Relaxed structures: Ta2Ni

In Ta2Ni, one Ta atom in 16 was replaced by Na, Sn or Bi. All runs used one cell of 24 atoms, in which the atoms and the lattice relaxed.

Ta2Ni (I4/mcm), relaxed in HSEsol:
{"group": "I4/mcm", "cell": {"a": 6.143, "c": 4.804}, "sites": [["Ni", "4a", 0, 0, 0.25], ["Ta", "8h", 0.159, 0.341, 0.5]]}

Na substituting for Ta in Ta2Ni (I4/mcm), 1 in 16, relaxed in r2SCAN:
{"group": "Imm2", "cell": {"a": 8.8, "b": 9.736, "c": 8.688}, "sites": [["Na", "2a", 0, 0, 0.841], ["Ni", "8e", 0.2484, 0.3742, 0.252], ["Ni", "8e", 0.249, 0.3758, 0.7473], ["Ta", "2a", 0, 0, 0.1585], ["Ta", "2b", 0, 0.5, 0.1617], ["Ta", "2b", 0, 0.5, 0.8409], ["Ta", "4c", 0.1553, 0.5, 0.4972], ["Ta", "4c", 0.1611, 0, 0.4991], ["Ta", "4d", 0, 0.2465, 0.3417], ["Ta", "4d", 0, 0.2502, 0.6596], ["Ta", "8e", 0.1607, 0.2567, 0.0014]]}

Na substituting for Ta in Ta2Ni (I4/mcm), 1 in 16, relaxed in PBEsol:
{"group": "Imm2", "cell": {"a": 8.745, "b": 9.666, "c": 8.671}, "sites": [["Na", "2a", 0, 0, 0.8418], ["Ni", "8e", 0.2484, 0.3743, 0.2517], ["Ni", "8e", 0.2488, 0.3756, 0.7476], ["Ta", "2a", 0, 0, 0.1595], ["Ta", "2b", 0, 0.5, 0.1608], ["Ta", "2b", 0, 0.5, 0.841], ["Ta", "4c", 0.1551, 0.5, 0.4976], ["Ta", "4c", 0.1608, 0, 0.499], ["Ta", "4d", 0, 0.247, 0.3416], ["Ta", "4d", 0, 0.2505, 0.6587], ["Ta", "8e", 0.1604, 0.2562, 0.0015]]}

Na substituting for Ta in Ta2Ni (I4/mcm), 1 in 16, relaxed in HSE06:
{"group": "Imm2", "cell": {"a": 8.82, "b": 9.76, "c": 8.645}, "sites": [["Na", "2a", 0, 0, 0.8395], ["Ni", "8e", 0.2486, 0.3737, 0.2524], ["Ni", "8e", 0.2492, 0.3761, 0.7468], ["Ta", "2a", 0, 0, 0.1575], ["Ta", "2b", 0, 0.5, 0.1631], ["Ta", "2b", 0, 0.5, 0.8415], ["Ta", "4c", 0.1552, 0.5, 0.4963], ["Ta", "4c", 0.161, 0, 0.4989], ["Ta", "4d", 0, 0.2457, 0.3428], ["Ta", "4d", 0, 0.2507, 0.6605], ["Ta", "8e", 0.1606, 0.258, 0.0012]]}

Na substituting for Ta in Ta2Ni (I4/mcm), 1 in 16, relaxed in HSEsol:
{"group": "Imm2", "cell": {"a": 8.754, "b": 9.68, "c": 8.582}, "sites": [["Na", "2a", 0, 0, 0.8396], ["Ni", "8e", 0.2486, 0.3737, 0.2523], ["Ni", "8e", 0.2491, 0.3761, 0.7469], ["Ta", "2a", 0, 0, 0.1574], ["Ta", "2b", 0, 0.5, 0.1633], ["Ta", "2b", 0, 0.5, 0.8416], ["Ta", "4c", 0.1553, 0.5, 0.4963], ["Ta", "4c", 0.1611, 0, 0.4991], ["Ta", "4d", 0, 0.2457, 0.3423], ["Ta", "4d", 0, 0.2505, 0.6604], ["Ta", "8e", 0.1605, 0.2576, 0.0013]]}

Sn substituting for Ta in Ta2Ni (I4/mcm), 1 in 16, relaxed in r2SCAN:
{"group": "Imm2", "cell": {"a": 8.778, "b": 9.719, "c": 8.737}, "sites": [["Ni", "8e", 0.2495, 0.1241, 0.2489], ["Ni", "8e", 0.2496, 0.3739, 0.2497], ["Sn", "2a", 0, 0, 0.8412], ["Ta", "2a", 0, 0, 0.1677], ["Ta", "2b", 0, 0.5, 0.16], ["Ta", "2b", 0, 0.5, 0.8399], ["Ta", "4c", 0.1575, 0.5, 0.4975], ["Ta", "4c", 0.1601, 0, 0.5002], ["Ta", "4d", 0, 0.2508, 0.3407], ["Ta", "4d", 0, 0.2565, 0.6561], ["Ta", "8e", 0.1599, 0.2549, 0.0021]]}

Sn substituting for Ta in Ta2Ni (I4/mcm), 1 in 16, relaxed in PBEsol:
{"group": "Imm2", "cell": {"a": 8.733, "b": 9.656, "c": 8.708}, "sites": [["Ni", "8e", 0.2498, 0.1243, 0.249], ["Ni", "8e", 0.2499, 0.374, 0.2498], ["Sn", "2a", 0, 0, 0.8415], ["Ta", "2a", 0, 0, 0.1675], ["Ta", "2b", 0, 0.5, 0.1592], ["Ta", "2b", 0, 0.5, 0.8396], ["Ta", "4c", 0.1572, 0.5, 0.4981], ["Ta", "4c", 0.1599, 0, 0.4997], ["Ta", "4d", 0, 0.2512, 0.3404], ["Ta", "4d", 0, 0.2563, 0.6553], ["Ta", "8e", 0.1595, 0.2548, 0.0025]]}

Sn substituting for Ta in Ta2Ni (I4/mcm), 1 in 16, relaxed in HSE06:
{"group": "Imm2", "cell": {"a": 8.777, "b": 9.731, "c": 8.721}, "sites": [["Ni", "8e", 0.2488, 0.124, 0.2486], ["Ni", "8e", 0.2496, 0.1259, 0.7496], ["Sn", "2a", 0, 0, 0.8412], ["Ta", "2a", 0, 0, 0.1683], ["Ta", "2b", 0, 0.5, 0.1609], ["Ta", "2b", 0, 0.5, 0.8407], ["Ta", "4c", 0.1577, 0.5, 0.4961], ["Ta", "4c", 0.1598, 0, 0.5005], ["Ta", "4d", 0, 0.251, 0.3417], ["Ta", "4d", 0, 0.2576, 0.6564], ["Ta", "8e", 0.1602, 0.2558, 0.0018]]}

Sn substituting for Ta in Ta2Ni (I4/mcm), 1 in 16, relaxed in HSEsol:
{"group": "Imm2", "cell": {"a": 8.711, "b": 9.658, "c": 8.655}, "sites": [["Ni", "8e", 0.2489, 0.124, 0.2486], ["Ni", "8e", 0.2494, 0.1259, 0.7496], ["Sn", "2a", 0, 0, 0.8411], ["Ta", "2a", 0, 0, 0.1682], ["Ta", "2b", 0, 0.5, 0.161], ["Ta", "2b", 0, 0.5, 0.8406], ["Ta", "4c", 0.158, 0.5, 0.4963], ["Ta", "4c", 0.1599, 0, 0.5006], ["Ta", "4d", 0, 0.2513, 0.3414], ["Ta", "4d", 0, 0.2573, 0.6562], ["Ta", "8e", 0.16, 0.2557, 0.0019]]}

Bi substituting for Ta in Ta2Ni (I4/mcm), 1 in 16, relaxed in r2SCAN:
{"group": "Imm2", "cell": {"a": 8.813, "b": 9.737, "c": 8.761}, "sites": [["Bi", "2a", 0, 0, 0.8442], ["Ni", "8e", 0.2475, 0.3733, 0.2492], ["Ni", "8e", 0.2494, 0.1242, 0.2483], ["Ta", "2a", 0, 0, 0.1729], ["Ta", "2b", 0, 0.5, 0.1595], ["Ta", "2b", 0, 0.5, 0.8386], ["Ta", "4c", 0.1555, 0.5, 0.4985], ["Ta", "4c", 0.1602, 0, 0.4988], ["Ta", "4d", 0, 0.2514, 0.3409], ["Ta", "4d", 0, 0.2577, 0.6542], ["Ta", "8e", 0.1612, 0.2572, 0.0025]]}

Bi substituting for Ta in Ta2Ni (I4/mcm), 1 in 16, relaxed in PBEsol:
{"group": "Imm2", "cell": {"a": 8.767, "b": 9.674, "c": 8.731}, "sites": [["Bi", "2a", 0, 0, 0.8445], ["Ni", "8e", 0.2478, 0.3733, 0.2494], ["Ni", "8e", 0.2498, 0.1244, 0.2485], ["Ta", "2a", 0, 0, 0.1729], ["Ta", "2b", 0, 0.5, 0.1588], ["Ta", "2b", 0, 0.5, 0.8384], ["Ta", "4c", 0.1553, 0.5, 0.499], ["Ta", "4c", 0.1601, 0, 0.4984], ["Ta", "4d", 0, 0.2518, 0.3405], ["Ta", "4d", 0, 0.2576, 0.6534], ["Ta", "8e", 0.1608, 0.257, 0.0028]]}

Bi substituting for Ta in Ta2Ni (I4/mcm), 1 in 16, relaxed in r2SCAN+SOC:
{"group": "Imm2", "cell": {"a": 8.808, "b": 9.738, "c": 8.756}, "sites": [["Bi", "2a", 0, 0, 0.8444], ["Ni", "8e", 0.2473, 0.3733, 0.2493], ["Ni", "8e", 0.2496, 0.1243, 0.2483], ["Ta", "2a", 0, 0, 0.1724], ["Ta", "2b", 0, 0.5, 0.1596], ["Ta", "2b", 0, 0.5, 0.8387], ["Ta", "4c", 0.1553, 0.5, 0.4987], ["Ta", "4c", 0.1604, 0, 0.4983], ["Ta", "4d", 0, 0.2513, 0.3408], ["Ta", "4d", 0, 0.257, 0.6546], ["Ta", "8e", 0.1613, 0.257, 0.0024]]}

Bi substituting for Ta in Ta2Ni (I4/mcm), 1 in 16, relaxed in HSE06:
{"group": "Imm2", "cell": {"a": 8.807, "b": 9.744, "c": 8.747}, "sites": [["Bi", "2a", 0, 0, 0.8438], ["Ni", "8e", 0.2486, 0.3736, 0.2491], ["Ni", "8e", 0.2487, 0.124, 0.2482], ["Ta", "2a", 0, 0, 0.1728], ["Ta", "2b", 0, 0.5, 0.1606], ["Ta", "2b", 0, 0.5, 0.8394], ["Ta", "4c", 0.1558, 0.5, 0.4971], ["Ta", "4c", 0.1597, 0, 0.4991], ["Ta", "4d", 0, 0.2517, 0.342], ["Ta", "4d", 0, 0.2586, 0.6546], ["Ta", "8e", 0.1613, 0.2578, 0.0023]]}

Bi substituting for Ta in Ta2Ni (I4/mcm), 1 in 16, relaxed in HSEsol:
{"group": "Imm2", "cell": {"a": 8.741, "b": 9.668, "c": 8.682}, "sites": [["Bi", "2a", 0, 0, 0.8434], ["Ni", "8e", 0.2488, 0.1241, 0.2483], ["Ni", "8e", 0.2488, 0.3736, 0.2491], ["Ta", "2a", 0, 0, 0.1724], ["Ta", "2b", 0, 0.5, 0.1608], ["Ta", "2b", 0, 0.5, 0.8395], ["Ta", "4c", 0.1562, 0.5, 0.4972], ["Ta", "4c", 0.1598, 0, 0.4993], ["Ta", "4d", 0, 0.2519, 0.3417], ["Ta", "4d", 0, 0.2584, 0.6543], ["Ta", "8e", 0.1611, 0.2576, 0.0024]]}
